In2Al4P3Bi3 (P3m1)

This crystal was built from In2Al4P3Sb3 (P3m1; itself made from AlSb by substitution) by replacing Sb by Bi.

We optimised the atoms and lattice with plane-wave r2SCAN in VASP, keeping the symmetry. For comparison we relaxed it with PBEsol (VASP) and the machine-learned potential PET-OMAD-S.

Computing times, on virtual CPUs of a shared Intel Xeon server
Method | k-points | One run
r2SCAN (VASP) | 9×9×2 | not given
r2SCAN (GPAW) | 9×9×2 | 4.4 min on 8 CPUs
PBEsol (VASP) | 9×9×2 | not given
r2SCAN+D4 (VASP) | 9×9×2 | not given
HSE06 (VASP) | 8×8×2 | not given
PET-OMAD-S | n/a | under 1 s on 1 CPU
One run is the wall time to compute the 12-atom cell from scratch, at fixed geometry with those k-points, plus any analysis of its bands, orbitals and charges, which differs between methods. HSE06 (VASP) takes its exact exchange from every second k-point along each axis.

A machine-learned potential finds that this structure, once disturbed, distorts and gains at least 22 meV per atom. The formation energy's elemental references include orthorhombic P. The density of states is a broadened average over interpolated bands, and can be 20% or more from the value at the Fermi level itself.

data_In2Al4P3Bi3
_symmetry_space_group_name_H-M 'P3m1'
_symmetry_Int_Tables_number 156
_cell_length_a 4.26
_cell_length_b 4.26
_cell_length_c 21.119
_cell_angle_alpha 90
_cell_angle_beta 90
_cell_angle_gamma 120
loop_
_atom_site_label
_atom_site_fract_x
_atom_site_fract_y
_atom_site_fract_z
Al1 0 0 0.9929
Al2 0.3333 0.6667 0.1357
Al3 0.3333 0.6667 0.6721
Al4 0.6667 0.3333 0.8507
P1 0.3333 0.6667 0.0236
P2 0.3333 0.6667 0.5603
P3 0 0 0.8806
In1 0.6667 0.3333 0.321
In2 0 0 0.522
Bi1 0.6667 0.3333 0.1854
Bi2 0 0 0.3844
Bi3 0.6667 0.3333 0.7213

Formation energy (eV/atom): r2SCAN gives −0.201, PBEsol gives −0.074, PET-OMAD-S gives −0.080
Volume per atom (Å³): r2SCAN gives 27.66, PBEsol gives 27.36, PET-OMAD-S gives 27.29
Bulk modulus (GPa): PET-OMAD-S gives 53
Density of states within 0.4 eV of E_F (states/eV per atom): r2SCAN gives 0.12, PBEsol gives 0.17

It has no band gap in r2SCAN.

At 0 K, PET-OMAD-S finds a vibration that is very soft or unstable.